Monoclinic YSc3AlGaN6 from first principles

This crystal was derived from YSc4InN6 (C2; itself made from ScN by substitution) by replacing In by Ga, then replacing 25% of the Sc by Al in an ordered pattern.

How was it computed?
We optimised the atoms and lattice with plane-wave PBE, keeping the symmetry. We then ran the hybrid PBE0 on the result. For comparison we relaxed it with the machine-learned potential MACE-MPA-0.

Computing times, on virtual CPUs of a shared Intel Xeon (Granite Rapids) server
Method | k-points | One run
PBE | 5×5×5 | 79 s on 1 CPU
r2SCAN | 5×5×5 | 52 s on 1 CPU
PBE0 | 3×3×3 | 2.6 min on 1 CPU
MACE-MPA-0 | n/a | under 1 s on 1 CPU
One run is the wall time to compute the 12-atom cell from scratch, at fixed geometry with those k-points, plus any analysis of its bands, orbitals and charges, which differs between methods.

The PBE0 k-mesh misses a band edge, which was reached by a step of 0.69 eV along the PBE bands.

Where are the atoms?
data_YSc3AlGaN6
_symmetry_space_group_name_H-M 'C2'
_symmetry_Int_Tables_number 5
_cell_length_a 5.426
_cell_length_b 9.761
_cell_length_c 5.438
_cell_angle_alpha 90
_cell_angle_beta 106.2
_cell_angle_gamma 90
loop_
_atom_site_label
_atom_site_fract_x
_atom_site_fract_y
_atom_site_fract_z
N1 0.2267 0.1574 0.2257
N2 0.2703 0.4938 0.2338
N3 0.2396 0.8246 0.2591
Al1 0 0.015 0
Sc1 0 0.3294 0
Sc2 0 0.1698 0.5
Sc3 0 0.6745 0
Y1 0 0.5035 0.5
Ga1 0 0.8561 0.5

What does the calculation predict?
Band gap (eV): PBE gives 1.02, PBE0 gives 2.84
Formation energy (eV/atom): PBE gives −1.305, MACE-MPA-0 gives −1.364
Volume per atom (Å³): PBE gives 11.52, MACE-MPA-0 gives 11.39
Bulk modulus (GPa): MACE-MPA-0 gives 114

In PBE the gap is indirect; the valence edge is mainly N p; the conduction edge is mainly Sc d and Y d.

What is known of its stability?
At 0 K, MACE-MPA-0 finds no imaginary vibration in a supercell of 24 atoms. Its PBE energy of mixing from YSc4GaN6 and YAl4GaN6 in the C2 structure is +29 meV/atom.